Computed properties of Nb2Ru3Co (R-3m)

Nb2Ru3Co was modelled from Nb2Fe3Co (R-3m) by replacing Fe by Ru.

How was it computed?
We optimised the atoms and lattice with plane-wave r2SCAN in VASP, keeping the symmetry. For comparison we relaxed it with the machine-learned potential MACE-MPA-0.

Computing times, on virtual CPUs of a shared AMD EPYC server
Method | k-points | One run
r2SCAN (VASP) | 10×10×10 | 2.5 min on 12 CPUs
MACE-MPA-0 | n/a | under 1 s on 1 CPU
One run is the wall time to compute the 6-atom cell from scratch, at fixed geometry with those k-points, plus any analysis of its bands, orbitals and charges, which differs between methods.

A machine-learned potential finds that this structure, once disturbed, distorts and gains at least 23 meV per atom. The properties listed below are for a state with no moment on Co. The density of states is a broadened average over interpolated bands, and can be 20% or more from the value at the Fermi level itself.

Where are the atoms?
The crystal is trigonal (R-3m). Its primitive cell in POSCAR format:
Nb2Ru3Co
1.0
2.5244 1.4575 3.9905
-2.5244 1.4575 3.9905
0 -2.9149 3.9905
Ru Co Nb
3 1 2
Direct
0 0 0.5
0.5 0 0
0 0.5 0
0 0 0
0.3735 0.3735 0.3735
0.6265 0.6265 0.6265

What does the calculation predict?
Method | Formation energy (eV/atom) | Volume per atom (Å³) | Bulk modulus (GPa) | Density of states at E_F (states/eV per atom)
r2SCAN | −0.052 | 14.68 | n/a | 1.18
MACE-MPA-0 | −0.091 | 14.77 | 235 | n/a

It has no band gap in r2SCAN, and the states at the Fermi level are mainly Ru d, Nb d and Co d.

What is known of its stability?
At 0 K, MACE-MPA-0 finds it unstable, with imaginary vibration at the zone centre (down to 69i cm⁻¹).